Relaxed structures: YCo5

The amount of Zn in YCo5 was varied, by putting it in place of one Co atom (6-fold site) in cells of 36, 18 and 12 atoms. In each cell the atoms and the lattice relaxed.

Zn substituting for Co (6-fold site) in YCo5 (P6/mmm), 3.33% Zn, spin-polarized, relaxed in PBEsol (VASP):
{"group": "P-62m", "cell": {"a": 8.383, "c": 7.785}, "sites": [["Co", "1b", 0, 0, 0.5], ["Co", "2c", "1/3", "2/3", 0], ["Co", "2d", "1/3", "2/3", 0.5], ["Co", "3f", 0, 0.6647, 0], ["Co", "3g", 0, 0.6728, 0.5], ["Co", "6i", 0, 0.8311, 0.2525], ["Co", "12l", 0.1671, 0.6671, 0.2503], ["Y", "3f", 0, 0.3373, 0], ["Y", "3g", 0, 0.3363, 0.5], ["Zn", "1a", 0, 0, 0]]}

Zn substituting for Co (6-fold site) in YCo5 (P6/mmm), 6.67% Zn, spin-polarized, relaxed in PBEsol (VASP):
{"group": "R32", "cell": {"a": 8.404, "c": 11.676}, "sites": [["Co", "6c", 0, 0, 0.1652], ["Co", "9d", 0, 0.1667, 0], ["Co", "9e", 0, 0.3364, 0.5], ["Co", "18f", 0.0002, 0.1686, 0.331], ["Y", "9e", 0, 0.6638, 0.5], ["Zn", "3b", 0, 0, 0.5]]}

Zn substituting for Co (6-fold site) in YCo5 (P6/mmm), 10% Zn, spin-polarized, relaxed in PBEsol (VASP):
12
Lattice="-4.8649 0 0 2.4325 -4.2131 0 0 0 7.7918" pbc="T T T"
Zn 0 -2.809 0
Co -2.432 -1.404 0
Y 0 0 0
Co -3.637 -2.1 1.974
Co -1.228 -2.1 1.974
Co -2.432 -0.013 1.974
Co 0 -2.809 3.896
Co -2.432 -1.404 3.896
Y 0 0 3.896
Co -3.637 -2.1 5.818
Co -1.228 -2.1 5.818
Co -2.432 -0.013 5.818

Zn substituting for Co (6-fold site) in YCo5 (P6/mmm), 10% Zn, spin-polarized, relaxed in r2SCAN (GPAW):
12
Lattice="-4.986 0 0 2.493 -4.318 0 0 0 7.8253" pbc="T T T"
Zn 0 -2.879 0
Co -2.493 -1.439 0
Y 0 0 0
Co -3.726 -2.151 1.984
Co -1.26 -2.151 1.984
Co -2.493 -0.015 1.984
Co 0 -2.879 3.913
Co -2.493 -1.439 3.913
Y 0 0 3.913
Co -3.726 -2.151 5.841
Co -1.26 -2.151 5.841
Co -2.493 -0.015 5.841
